Relaxed structures: CaNi4Ga8

In CaNi4Ga8, one Ni atom in 8 was replaced by Al, Zn or Pt. All runs used one cell of 26 atoms, in which the atoms and the lattice relaxed.

Al substituting for Ni in CaNi4Ga8 (C2/m), 1 in 8, relaxed in r2SCAN:
26
Lattice="4.3114 -4.3022 -2.5626 -4.2943 -4.3017 2.5903 -4.2695 -4.2685 -7.6739" pbc="T T T"
Ni -2.119 -10.722 -8.834
Ga -1.964 -8.495 -7.726
Ga -0.036 -6.686 -7.633
Ni -2.12 -6.428 -6.389
Ca -8.551 -8.559 -5.07
Ga -5.598 -8.644 -5.149
Ca 0.017 -8.598 -5.118
Ga -4.204 -6.17 -5.145
Ga 0.073 -5.67 -5.107
Ga -2.276 -4.361 -5.053
Ga -2.936 -8.514 -5.039
Ni -2.104 -6.462 -3.797
Al -6.423 -6.428 -3.813
Ga 1.377 -4.298 -2.593
Ga -1.838 -8.615 -2.527
Ga -4.176 -7.262 -2.497
Ga 0.033 -6.654 -2.538
Ga -1.347 -4.289 -2.511
Ni -6.415 -6.435 -1.354
Ni -2.132 -6.444 -1.257
Ni -2.141 -2.143 -1.271
Ga -4.298 -6.235 0.024
Ga -0.089 -5.627 -0.017
Ga -2.426 -4.273 0.013
Ga -0.043 -2.917 0.003
Ni -2.161 -6.426 1.283

Al substituting for Ni in CaNi4Ga8 (C2/m), 1 in 8, relaxed in PBEsol:
26
Lattice="4.3015 -4.2905 -2.548 -4.2863 -4.2938 2.5787 -4.2604 -4.257 -7.6314" pbc="T T T"
Ni -2.116 -10.698 -8.79
Ga -1.948 -8.477 -7.686
Ga -0.033 -6.695 -7.588
Ni -2.116 -6.411 -6.353
Ga -5.584 -8.63 -5.116
Ca 0.013 -8.578 -5.085
Ga -4.199 -6.128 -5.118
Ga 0.071 -5.658 -5.081
Ca -8.531 -8.539 -5.042
Ga -2.934 -8.487 -5.011
Ga -2.284 -4.346 -5.02
Al -6.41 -6.413 -3.79
Ni -2.1 -6.447 -3.775
Ga 1.378 -4.288 -2.578
Ga -1.82 -8.595 -2.511
Ga -4.166 -7.246 -2.483
Ga 0.031 -6.645 -2.522
Ga -1.35 -4.278 -2.496
Ni -6.402 -6.418 -1.337
Ni -2.137 -2.138 -1.263
Ni -2.129 -6.43 -1.248
Ga -4.289 -6.215 0.027
Ga -0.093 -5.614 -0.013
Ga -2.439 -4.265 0.015
Ga -0.043 -2.907 0.007
Ni -2.158 -6.412 1.28

Al substituting for Ni in CaNi4Ga8 (C2/m), 1 in 8, relaxed in HSE06:
26
Lattice="4.3245 -4.3162 -2.5759 -4.3062 -4.3145 2.6036 -4.2828 -4.2814 -7.716" pbc="T T T"
Ni -2.127 -10.752 -8.854
Ga -1.981 -8.513 -7.769
Ga -0.041 -6.702 -7.672
Ni -2.126 -6.448 -6.424
Ga -5.616 -8.671 -5.177
Ga -4.212 -6.194 -5.176
Ca -8.574 -8.584 -5.096
Ca 0.015 -8.626 -5.148
Ga -2.943 -8.539 -5.068
Ga 0.081 -5.688 -5.134
Ga -2.272 -4.382 -5.079
Ni -2.113 -6.489 -3.818
Al -6.442 -6.447 -3.834
Ga 0.034 -6.669 -2.551
Ga 1.383 -4.31 -2.608
Ga -1.844 -8.645 -2.541
Ga -4.181 -7.281 -2.511
Ga -1.353 -4.304 -2.524
Ni -6.432 -6.458 -1.391
Ni -2.138 -6.464 -1.264
Ni -2.147 -2.149 -1.278
Ga -4.31 -6.259 0.023
Ga -0.095 -5.648 -0.018
Ga -2.432 -4.284 0.013
Ga -0.051 -2.926 0.002
Ni -2.163 -6.44 1.29

Zn substituting for Ni in CaNi4Ga8 (C2/m), 1 in 8, relaxed in r2SCAN:
26
Lattice="4.2951 -4.2858 -2.5712 -4.2822 -4.285 2.5915 -4.2549 -4.2606 -7.6883" pbc="T T T"
Ni -2.109 -10.681 -8.904
Ga -1.94 -8.488 -7.735
Ga -0.014 -6.661 -7.652
Ni -2.114 -6.41 -6.404
Ga -5.578 -8.608 -5.169
Ga -4.214 -6.158 -5.156
Ca 0.013 -8.568 -5.123
Ca -8.524 -8.536 -5.093
Ga 0.053 -5.647 -5.124
Ga -2.288 -4.332 -5.073
Ga -2.932 -8.496 -5.048
Zn -6.403 -6.409 -3.823
Ni -2.127 -6.435 -3.807
Ga 0.021 -6.627 -2.554
Ga 1.373 -4.284 -2.594
Ga -1.849 -8.583 -2.536
Ga -4.187 -7.238 -2.5
Ga -1.346 -4.274 -2.525
Ni -6.402 -6.423 -1.313
Ni -2.128 -6.422 -1.264
Ni -2.134 -2.136 -1.274
Ga -4.277 -6.216 0.026
Ga -0.069 -5.606 -0.028
Ga -2.407 -4.261 0.008
Ga -0.026 -2.911 0.005
Ni -2.129 -6.409 1.279

Zn substituting for Ni in CaNi4Ga8 (C2/m), 1 in 8, relaxed in PBEsol:
26
Lattice="4.2843 -4.2738 -2.5566 -4.2742 -4.2762 2.5773 -4.2461 -4.2512 -7.6436" pbc="T T T"
Ni -2.109 -10.658 -8.854
Ga -1.927 -8.47 -7.69
Ga -0.013 -6.664 -7.608
Ni -2.111 -6.394 -6.367
Ga -5.569 -8.591 -5.131
Ca -8.506 -8.518 -5.064
Ca 0.01 -8.547 -5.092
Ga -4.209 -6.125 -5.126
Ga 0.051 -5.635 -5.096
Ga -2.927 -8.474 -5.025
Ga -2.295 -4.319 -5.043
Zn -6.39 -6.396 -3.8
Ni -2.123 -6.421 -3.786
Ga 1.372 -4.274 -2.578
Ga -1.834 -8.562 -2.521
Ga -4.179 -7.219 -2.49
Ga 0.018 -6.619 -2.539
Ga -1.348 -4.264 -2.511
Ni -6.387 -6.407 -1.302
Ni -2.125 -6.407 -1.256
Ni -2.13 -2.132 -1.267
Ga -4.268 -6.195 0.027
Ga -0.071 -5.595 -0.022
Ga -2.416 -4.252 0.008
Ga -0.027 -2.903 0.006
Ni -2.127 -6.393 1.274

Zn substituting for Ni in CaNi4Ga8 (C2/m), 1 in 8, relaxed in HSE06:
26
Lattice="4.3107 -4.2992 -2.5886 -4.2971 -4.2992 2.6115 -4.2623 -4.2718 -7.7306" pbc="T T T"
Ni -2.111 -10.709 -8.942
Ga -1.95 -8.505 -7.783
Ga -0.012 -6.677 -7.69
Ni -2.116 -6.428 -6.439
Ga -5.592 -8.635 -5.193
Ca 0.018 -8.595 -5.152
Ga -4.219 -6.179 -5.189
Ga 0.064 -5.666 -5.153
Ca -8.546 -8.561 -5.115
Ga -2.936 -8.521 -5.075
Ga -2.281 -4.352 -5.096
Ni -2.134 -6.46 -3.826
Zn -6.42 -6.428 -3.839
Ga 0.023 -6.642 -2.569
Ga 1.38 -4.297 -2.612
Ga -1.855 -8.613 -2.546
Ga -4.193 -7.258 -2.51
Ga -1.349 -4.287 -2.537
Ni -6.417 -6.446 -1.326
Ni -2.133 -6.442 -1.268
Ni -2.14 -2.143 -1.28
Ga -4.289 -6.242 0.032
Ga -0.073 -5.626 -0.027
Ga -2.411 -4.271 0.01
Ga -0.033 -2.919 0.005
Ni -2.132 -6.424 1.29

Pt substituting for Ni in CaNi4Ga8 (C2/m), 1 in 8, relaxed in r2SCAN:
26
Lattice="4.3019 -4.2826 -2.5839 -4.2766 -4.2709 2.6067 -4.237 -4.2436 -7.7084" pbc="T T T"
Ga -1.886 -8.476 -7.768
Ca -4.198 -12.779 -7.69
Ga 0.012 -6.636 -7.655
Ni -2.096 -6.392 -6.422
Ga -5.553 -8.559 -5.159
Ga -4.204 -6.147 -5.189
Ga -2.916 -8.495 -5.078
Ga 0.038 -5.619 -5.126
Ga -2.306 -4.307 -5.075
Pt -6.385 -6.386 -3.826
Ni -2.093 -6.439 -3.84
Ni -2.148 -2.161 -3.781
Ga 0.03 -6.614 -2.565
Ga 1.375 -4.263 -2.595
Ga -1.859 -8.556 -2.543
Ga -4.198 -7.22 -2.501
Ca -4.27 -4.275 -2.547
Ga -1.33 -4.276 -2.54
Ni 2.193 -6.379 -1.354
Ni -2.116 -6.405 -1.264
Ni -2.128 -2.129 -1.275
Ga -4.261 -6.197 0.037
Ga -0.034 -5.591 -0.027
Ga -2.373 -4.255 0.014
Ga 0.007 -2.921 -0.009
Ni -2.139 -6.372 1.312

Pt substituting for Ni in CaNi4Ga8 (C2/m), 1 in 8, relaxed in PBEsol:
26
Lattice="4.2911 -4.2719 -2.5709 -4.2664 -4.261 2.5939 -4.226 -4.2333 -7.6684" pbc="T T T"
Ga -1.873 -8.457 -7.729
Ca -4.188 -12.748 -7.649
Ga 0.013 -6.637 -7.615
Ni -2.091 -6.376 -6.388
Ga -4.194 -6.116 -5.161
Ga -5.54 -8.54 -5.126
Ga -2.907 -8.474 -5.056
Ga 0.04 -5.609 -5.1
Ga -2.308 -4.295 -5.048
Pt -6.369 -6.371 -3.806
Ni -2.086 -6.422 -3.821
Ni -2.142 -2.153 -3.762
Ga 1.374 -4.254 -2.583
Ga -1.839 -8.535 -2.529
Ga -4.185 -7.2 -2.496
Ga 0.03 -6.607 -2.55
Ca -4.26 -4.266 -2.533
Ga -1.329 -4.265 -2.525
Ni -2.111 -6.39 -1.257
Ni 2.187 -6.366 -1.346
Ni -2.123 -2.124 -1.269
Ga -4.251 -6.173 0.036
Ga -0.037 -5.58 -0.018
Ga -2.383 -4.245 0.015
Ga 0.005 -2.911 -0.008
Ni -2.136 -6.358 1.307

Pt substituting for Ni in CaNi4Ga8 (C2/m), 1 in 8, relaxed in HSE06:
26
Lattice="4.3172 -4.2947 -2.5947 -4.2921 -4.2828 2.6167 -4.2477 -4.2564 -7.732" pbc="T T T"
Ga -1.891 -8.502 -7.791
Ca -4.21 -12.816 -7.714
Ga 0.016 -6.65 -7.682
Ni -2.1 -6.41 -6.442
Ga -5.572 -8.58 -5.163
Ga -4.216 -6.17 -5.202
Ga -2.921 -8.523 -5.105
Ga 0.041 -5.634 -5.142
Ga -2.31 -4.319 -5.093
Ni -2.093 -6.459 -3.857
Pt -6.405 -6.404 -3.836
Ni -2.152 -2.165 -3.796
Ga -1.869 -8.581 -2.552
Ga 0.031 -6.629 -2.572
Ca -4.282 -4.287 -2.553
Ga -1.333 -4.29 -2.55
Ga 1.38 -4.274 -2.602
Ga -4.211 -7.238 -2.52
Ni 2.2 -6.399 -1.356
Ni -2.122 -6.424 -1.268
Ni -2.135 -2.135 -1.279
Ga -4.276 -6.219 0.037
Ga -0.034 -5.609 -0.016
Ga -2.376 -4.266 0.016
Ga 0.006 -2.93 -0.01
Ni -2.152 -6.388 1.322

Pt substituting for Ni in CaNi4Ga8 (C2/m), 1 in 8, relaxed in HISS:
26
Lattice="4.2862 -4.266 -2.5853 -4.2603 -4.2529 2.6066 -4.2166 -4.2274 -7.7039" pbc="T T T"
Ga -1.882 -8.442 -7.764
Ca -4.179 -12.729 -7.688
Ga 0.014 -6.593 -7.653
Ni -2.084 -6.367 -6.419
Ga -4.183 -6.14 -5.185
Ga -5.53 -8.52 -5.146
Ga -2.9 -8.467 -5.085
Ga 0.041 -5.594 -5.122
Ga -2.287 -4.292 -5.074
Pt -6.358 -6.36 -3.823
Ni -2.076 -6.416 -3.844
Ni -2.136 -2.151 -3.785
Ga 0.031 -6.578 -2.565
Ga 1.368 -4.244 -2.592
Ga -1.865 -8.522 -2.542
Ga -4.181 -7.191 -2.507
Ca -4.25 -4.258 -2.544
Ga -1.32 -4.262 -2.542
Ni -2.106 -6.38 -1.264
Ni 2.184 -6.355 -1.349
Ni -2.119 -2.12 -1.274
Ga -4.244 -6.181 0.037
Ga -0.032 -5.568 -0.021
Ga -2.347 -4.237 0.015
Ga 0.007 -2.912 -0.012
Ni -2.137 -6.343 1.317
